Crystal record: CoZrO3 (R-3)

This crystal was modelled from NiTiO3 (R-3) by replacing Ti by Zr, then replacing Ni by Co.

Method
HSE06: hybrid DFT (our DFT code), gave the structure
r2SCAN: meta-GGA DFT (our DFT code), relaxed for itself
vdW-DF-cx+U: plane-wave DFT (VASP; U = 5 eV on Co d, U = 5.3 eV on Ni d), at the HSE06 geometry

Computing times, on virtual CPUs of a shared AMD EPYC server
Method | k-points | One run
HSE06 (our DFT code) | 6×6×6 | 60 s on 6 CPUs
HSE06 (VASP) | 3×3×3 | not given
r2SCAN (our DFT code) | 6×6×6 | 69 s on 1 CPU
vdW-DF-cx+U (VASP) | 6×6×6 | not given
rMS-RPBEl (VASP) | 6×6×6 | not given
HSE12s (our DFT code) | 3×3×3 | 75 s on 1 CPU
PBEsol+DMFT (w2dynamics) | 8×8×8 | not given
One run is the wall time to compute the 10-atom cell from scratch, at fixed geometry with those k-points, plus any analysis of its bands, orbitals and charges, which differs between methods. Semilocal runs correct the energies, forces and stresses of HSE06 (VASP) for a coarse k-mesh, and a single run's time leaves them out. DMFT's k-points and times are for primitive cells, which can have fewer atoms, and one run covers its bands and all the iterations of its loop.

The spins were started parallel, and another order may lie lower.

Properties
Band gap (eV): HSE06 gives 4.13, r2SCAN gives 1.40, vdW-DF-cx+U gives 3.37
Formation energy (eV/atom): HSE06 gives −2.688, r2SCAN gives −2.581
Spin moment per atom (μB): HSE06 gives 0.60, r2SCAN gives 0.60, vdW-DF-cx+U gives 0.60
Volume per atom (Å³): HSE06 gives 11.63, r2SCAN gives 11.57
Harmonic-mean electron mass (m_e): r2SCAN gives 2.323

In HSE06 the conduction edge is mainly Co d. PBEsol+SOC in the program VASP disagrees on the band gap, giving 0.00 eV. PBEsol in the program Quantum ESPRESSO disagrees on the band gap, giving 0.00 eV. The Bethe-Salpeter method HSE06+BSE in the program VASP has no result, as its attraction between an electron and a hole came out nearly as large as the gap, or larger. Dynamical mean-field theory (PBEsol+DMFT in w2dynamics; U = 8.1 eV and J = 0.88 eV on Co d; a static U of 8 eV on O p) describes the paramagnet at 600 K. Such results depend on U and J, and a gap is typically 0.6 eV off. The paramagnet is an insulator, whose states are 91% Co d just below the gap and 10% just above. It has a gap of about 3.6 eV and unscreened d moments of up to 2.9 μB.

Stability
At 0 K, the machine-learned potential MACE-MPA-0 finds no imaginary vibration in a supercell of 80 atoms.

Structure
{"space_group": "R-3 (No. 148, hexagonal axes)", "abc_angstrom": [5.355, 5.355, 14.052], "angles": [90, 90, 120], "sites": [["O", "18f", 0.3705, 0.0309, 0.0816], ["Zr", "6c", 0, 0, 0.3575], ["Co", "6c", 0, 0, 0.1424]]}